VRuCoCd (P4mm)

VRuCoCd was derived from VRuCoGa (P4mm) by replacing Ga by Cd.

r2SCAN: meta-GGA DFT (our DFT code), gave the structure
HSE06: hybrid DFT (VASP), at the r2SCAN geometry
PBEsol: plane-wave DFT (our DFT code), relaxed for itself
PET-OMat-S: machine-learned potential, relaxed for itself

Computing times, on virtual CPUs of a shared AMD EPYC server
Method | k-points | One run
r2SCAN (our DFT code) | 13×13×7 | 54 s on 1 CPU
PBEsol (our DFT code) | 13×13×7 | 36 s on 1 CPU
mBEEF (VASP) | 13×13×7 | not given
r2SCAN (our DFT code, second run) | 13×13×7 | 30 s on 1 CPU
HSE06 (VASP) | 10×10×6 | not given
PET-OMat-S | n/a | under 1 s on 1 CPU
PBEsol+DMFT (w2dynamics) | 20×20×10 | not given
One run is the wall time to compute the 4-atom cell from scratch, at fixed geometry with those k-points, plus any analysis of its bands, orbitals and charges, which differs between methods. HSE06 (VASP) takes its exact exchange from every second k-point along each axis. DMFT's k-points and times are for primitive cells, which can have fewer atoms, and one run covers its bands and all the iterations of its loop.

The properties listed below are for a state with no moment on Co. HSE06 tends to make a metal's bands too wide and its moments too large, so a GGA is often nearer to measurement. The density of states is a broadened average over interpolated bands, and can be 20% or more from the value at the Fermi level itself.

The crystal is tetragonal (P4mm). Its primitive cell in POSCAR format:
VRuCoCd
1.0
2.9541 0 0
0 2.9541 0
0 0 6.4118
V Co Cd Ru
1 1 1 1
Direct
0 0 0.0023
0.5 0.5 0.2033
0 0 0.4788
0.5 0.5 0.7887

Formation energy (eV/atom): r2SCAN gives −0.010, PBEsol gives −0.039, PET-OMat-S gives −0.015
Volume per atom (Å³): r2SCAN gives 13.99, PBEsol gives 13.74, PET-OMat-S gives 14.43
Bulk modulus (GPa): r2SCAN gives 181, PBEsol gives 188, PET-OMat-S gives 150
Density of states at E_F (states/eV per atom): r2SCAN gives 0.49, HSE06 gives 0.19, PBEsol gives 0.52
Shear modulus (GPa): r2SCAN gives 76, PBEsol gives 75, PET-OMat-S gives 64
Debye temperature from elasticity (K): r2SCAN gives 389, PBEsol gives 387, PET-OMat-S gives 358
Highest phonon at Γ (cm⁻¹): PBEsol gives 274, PET-OMat-S gives 260

It has no band gap in r2SCAN, and the states at the Fermi level are mainly Co d and V d. It has none in HSE06 either. The hybrid HSE12 in our DFT code has no result, as its electronic state failed the program's own checks. Dynamical mean-field theory (PBEsol+DMFT in w2dynamics; U = 7.3 eV and J = 0.88 eV on Co d; U = 4.7 eV and J = 0.62 eV on Ru d; U = 4.9 eV and J = 0.64 eV on V d) describes the paramagnet at 600 K. Such results depend on U and J. The paramagnet is a Fermi liquid. It has a mass enhancement of 1.5 and no large unscreened d moment.

At 0 K, PBEsol finds no imaginary vibration at the zone centre.